Crystal record: Ti2PtS4Se2 (C2/m)

This crystal was derived from Sn2PtS4Se2 (C2/m; itself made from SnS2 by substitution) by replacing Sn by Ti.

How was it computed?
r2SCAN+D3(BJ): meta-GGA DFT, gave the structure
HSE06+D3(BJ): hybrid DFT, relaxed for itself
rVV10: plane-wave DFT, relaxed for itself

Computing times, on virtual CPUs of a shared Intel Xeon server
Method | k-points | One run
r2SCAN+D3(BJ) | 8×8×4 | 5.7 min on 1 CPU
rVV10 | 8×8×4 | 2.7 min on 1 CPU
r2SCAN | 8×8×4 | 4 min on 1 CPU
HSE06+D3(BJ) | 8×8×4 | 3.7 min on 6 CPUs
One run is the wall time to compute the 9-atom cell from scratch, at fixed geometry with those k-points, plus any analysis of its bands, orbitals and charges, which differs between methods.

A machine-learned potential finds that this structure, once disturbed, distorts and gains at least 5 meV per atom. Spin-orbit coupling is left out of the properties listed below, though the crystal holds Pt. The formation energy's elemental references include the S8 molecule. HSE06+D3(BJ): In tests on layered crystals, this functional made a layer's own lattice about 1% too small, and put the layers about 3% too close.

Where are the atoms?
The crystal is monoclinic (C2/m). Its primitive cell in POSCAR format:
Ti2PtS4Se2
1.0
-3.5213 0 0
1.7606 1.6499 -6.2192
0 -8.41 0.4027
S Se Ti Pt
4 2 2 1
Direct
0.3029 0.6058 0.3672
0.0298 0.0597 0.2957
0.9702 0.9403 0.7043
0.6971 0.3942 0.6328
0.3571 0.7141 0.9724
0.6429 0.2859 0.0276
0.6657 0.3314 0.3428
0.3343 0.6686 0.6572
0 0 0

What is known of its stability?
At 0 K, r2SCAN+D3(BJ) finds it unstable, with imaginary vibration at the zone centre (down to 66i cm⁻¹).

What does the calculation predict?
Band gap (eV): r2SCAN+D3(BJ) gives 0.40, HSE06+D3(BJ) gives 0.58, rVV10 gives 0.13
Formation energy (eV/atom): r2SCAN+D3(BJ) gives −1.133, HSE06+D3(BJ) gives −1.132, rVV10 gives −1.003
Volume per atom (Å³): r2SCAN+D3(BJ) gives 20.20, HSE06+D3(BJ) gives 18.86, rVV10 gives 20.81
Harmonic-mean electron mass (m_e): HSE06+D3(BJ) gives 0.796

In r2SCAN+D3(BJ) the gap is direct; the valence edge is mainly Se p and S p; the conduction edge is mainly Ti d.